Relaxed structures: Sn2Si3Ge5

One point defect at a time was put into Sn2Si3Ge5: Si vacancy (site 1 of 2); Ge-on-Si antisite (site 1 of 2). The perfect cell has 30 atoms. Its lattice was held, and the atoms relaxed.

Sn2Si3Ge5 (Cm), relaxed in r2SCAN:
{"group": "Cm", "cell": {"a": 7.074, "b": 20.354, "c": 4.072, "beta": 125.14}, "sites": [["Ge", "2a", 0.2318, 0, 0.7318], ["Ge", "4b", 0.2297, 0.2087, 0.7297], ["Ge", "4b", 0.2797, 0.4002, 0.7796], ["Si", "2a", 0.0031, 0, 0.0031], ["Si", "4b", 0.4975, 0.2994, 0.9976], ["Sn", "4b", 0.0006, 0.3961, 0.0007]]}

Sn2Si3Ge5 (Cm), relaxed in r2SCAN+rVV10:
{"group": "Cm", "cell": {"a": 7.051, "b": 20.29, "c": 4.058, "beta": 125.14}, "sites": [["Ge", "2a", 0.2319, 0, 0.7319], ["Ge", "4b", 0.2296, 0.2088, 0.7296], ["Ge", "4b", 0.2797, 0.4003, 0.7797], ["Si", "2a", 0.0032, 0, 0.0031], ["Si", "4b", 0.4977, 0.2995, 0.9978], ["Sn", "4b", 0.0004, 0.396, 0.0005]]}

A neutral Si vacancy (site 1 of 2) in Sn2Si3Ge5 (Cm), 30-atom cell, relaxed in r2SCAN:
29
Lattice="-4.0717 0 -5.7851 -8.1435 0 5.7851 -2.0359 10.177 -2.8925" pbc="T T T"
Ge -6.091 8.365 -7.738
Sn -8.045 8.091 -5.892
Sn -4.158 8.216 -5.797
Ge -4.055 1.812 -4.845
Ge -8.131 5.966 -4.262
Ge -4.102 5.966 -4.271
Sn -6.01 2.086 -3
Sn -2.122 1.961 -2.904
Si -10.16 6.123 -2.858
Si -6.129 6.111 -2.87
Ge -10.157 8.175 -1.563
Ge -6.142 8.172 -1.579
Ge -6.093 0 -1.401
Ge -6.096 4.211 -1.369
Ge -2.066 4.211 -1.378
Ge -10.153 4.253 -1.323
Ge -10.365 0 -0.979
Ge -1.853 0 -1.026
Si -8.129 0 -0.026
Si -4.09 0 -0.029
Si -12.224 4.071 -0.022
Si -8.124 4.055 0.035
Si -4.093 4.066 0.022
Sn -8.16 8.153 0.142
Ge -8.121 2.002 1.33
Ge -4.107 2.005 1.313
Ge -8.117 5.924 1.569
Si -10.188 6.106 2.871
Sn -6.124 2.024 3.035

A neutral Si vacancy (site 1 of 2) in Sn2Si3Ge5 (Cm), 30-atom cell, relaxed in PBEsol:
29
Lattice="-4.0671 0 -5.771 -8.1342 0 5.771 -2.0335 10.1607 -2.8855" pbc="T T T"
Ge -6.099 8.456 -7.805
Sn -7.989 8.066 -5.88
Si -4.081 4.033 -5.781
Sn -4.194 8.213 -5.782
Ge -4.065 1.705 -4.919
Ge -4.099 5.947 -4.259
Ge -8.121 5.956 -4.239
Sn -5.956 2.094 -2.995
Sn -2.161 1.947 -2.896
Si -10.152 6.118 -2.852
Si -6.116 6.105 -2.853
Si -2.048 6.128 -2.896
Ge -10.167 8.17 -1.557
Ge -6.122 8.163 -1.559
Ge -6.065 0 -1.4
Ge -6.087 4.205 -1.354
Ge -2.066 4.213 -1.373
Ge -10.153 4.247 -1.316
Ge -1.772 0 -0.981
Ge -10.415 0 -0.949
Si -8.131 0 -0.047
Si -4.046 0 -0.026
Si -8.119 4.043 0.034
Si -4.082 4.055 0.033
Sn -8.152 8.149 0.148
Ge -8.133 1.99 1.328
Ge -4.089 1.998 1.326
Ge -8.119 5.914 1.569
Sn -6.119 2.012 3.033

A neutral Si vacancy (site 1 of 2) in Sn2Si3Ge5 (Cm), 30-atom cell, relaxed in r2SCAN+rVV10:
29
Lattice="-4.0585 0 -5.7662 -8.1169 0 5.7662 -2.0292 10.1451 -2.8831" pbc="T T T"
Ge -6.074 8.368 -7.737
Sn -8.01 8.066 -5.877
Sn -4.153 8.196 -5.78
Ge -4.045 1.777 -4.854
Ge -4.091 5.947 -4.259
Ge -8.104 5.949 -4.248
Sn -5.981 2.08 -2.994
Sn -2.124 1.949 -2.897
Si -6.11 6.094 -2.859
Si -10.126 6.105 -2.848
Ge -6.122 8.148 -1.569
Ge -10.125 8.152 -1.554
Ge -6.069 0 -1.399
Ge -6.074 4.196 -1.365
Ge -2.062 4.198 -1.376
Ge -10.12 4.24 -1.317
Ge -10.349 0 -0.96
Ge -1.824 0 -1.005
Si -8.105 0 -0.029
Si -4.07 0 -0.028
Si -12.185 4.05 -0.022
Si -8.097 4.04 0.035
Si -4.08 4.051 0.024
Sn -8.135 8.131 0.148
Ge -8.096 1.993 1.329
Ge -4.093 1.997 1.314
Ge -8.09 5.905 1.567
Si -10.156 6.095 2.861
Sn -6.105 2.014 3.031

A neutral Ge-on-Si antisite (site 1 of 2) in Sn2Si3Ge5 (Cm), 30-atom cell, relaxed in r2SCAN:
30
Lattice="-4.0717 0 -5.7851 -8.1435 0 5.7851 -2.0359 10.177 -2.8925" pbc="T T T"
Ge -6.111 8.106 -7.381
Si -4.072 4.096 -5.771
Sn -8.151 8.055 -5.781
Ge -4.075 2.071 -4.489
Ge -8.147 5.926 -4.217
Ge -4.069 5.932 -4.218
Sn -6.115 2.122 -2.889
Si -10.18 6.093 -2.875
Si -6.106 6.092 -2.88
Si -2.036 6.081 -2.879
Ge -10.179 8.147 -1.618
Ge -6.105 8.143 -1.624
Ge -10.144 0 -1.367
Ge -2.072 0 -1.367
Ge -6.108 0 -1.343
Ge -10.179 4.247 -1.327
Ge -2.033 4.245 -1.325
Ge -6.111 4.251 -1.324
Si -8.135 0 -0.02
Si -4.08 0 -0.02
Si -8.144 4.084 0.018
Si -4.071 4.085 0.012
Sn -12.212 8.053 -0.003
Sn -8.138 8.055 -0.011
Ge -8.143 2.03 1.274
Ge -4.069 2.034 1.268
Ge -8.144 5.93 1.566
Sn -10.177 2.124 2.89
Sn -6.102 2.122 2.882
Ge -8.144 0 5.768

A neutral Ge-on-Si antisite (site 1 of 2) in Sn2Si3Ge5 (Cm), 30-atom cell, relaxed in PBEsol:
30
Lattice="-4.0671 0 -5.771 -8.1342 0 5.771 -2.0335 10.1607 -2.8855" pbc="T T T"
Ge -6.105 8.093 -7.363
Si -4.067 4.088 -5.76
Sn -8.143 8.035 -5.765
Ge -4.071 2.068 -4.477
Ge -8.138 5.909 -4.202
Ge -4.064 5.915 -4.203
Sn -6.109 2.126 -2.879
Si -10.168 6.085 -2.869
Si -6.099 6.085 -2.876
Si -2.033 6.073 -2.874
Ge -10.167 8.135 -1.615
Ge -6.097 8.132 -1.622
Ge -10.131 0 -1.367
Ge -2.07 0 -1.366
Ge -6.101 0 -1.341
Ge -10.168 4.247 -1.32
Ge -2.031 4.246 -1.318
Ge -6.104 4.252 -1.317
Si -8.126 0 -0.022
Si -4.075 0 -0.023
Si -8.135 4.076 0.016
Si -4.066 4.076 0.01
Sn -12.198 8.033 -0.001
Sn -8.128 8.034 -0.01
Ge -8.134 2.025 1.27
Ge -4.064 2.029 1.264
Ge -8.134 5.914 1.566
Sn -10.165 2.128 2.884
Sn -6.094 2.126 2.875
Ge -8.135 0 5.753

A neutral Ge-on-Si antisite (site 1 of 2) in Sn2Si3Ge5 (Cm), 30-atom cell, relaxed in r2SCAN+rVV10:
30
Lattice="-4.0585 0 -5.7662 -8.1169 0 5.7662 -2.0292 10.1451 -2.8831" pbc="T T T"
Ge -6.091 8.082 -7.358
Si -4.058 4.082 -5.754
Sn -8.124 8.029 -5.762
Ge -4.062 2.063 -4.475
Ge -8.12 5.905 -4.202
Ge -4.056 5.911 -4.203
Sn -6.095 2.117 -2.878
Si -10.147 6.075 -2.866
Si -6.087 6.074 -2.872
Si -2.029 6.063 -2.871
Ge -10.146 8.122 -1.613
Ge -6.085 8.119 -1.619
Ge -10.111 0 -1.363
Ge -2.065 0 -1.363
Ge -6.088 0 -1.339
Ge -10.146 4.236 -1.321
Ge -6.091 4.24 -1.319
Ge -2.027 4.234 -1.32
Si -8.109 0 -0.02
Si -4.066 0 -0.02
Si -8.117 4.07 0.017
Si -4.057 4.071 0.011
Sn -12.172 8.026 -0.002
Sn -8.111 8.028 -0.009
Ge -8.117 2.023 1.27
Ge -4.056 2.026 1.264
Ge -8.117 5.909 1.562
Sn -10.143 2.119 2.881
Sn -6.082 2.117 2.874
Ge -8.118 0 5.749
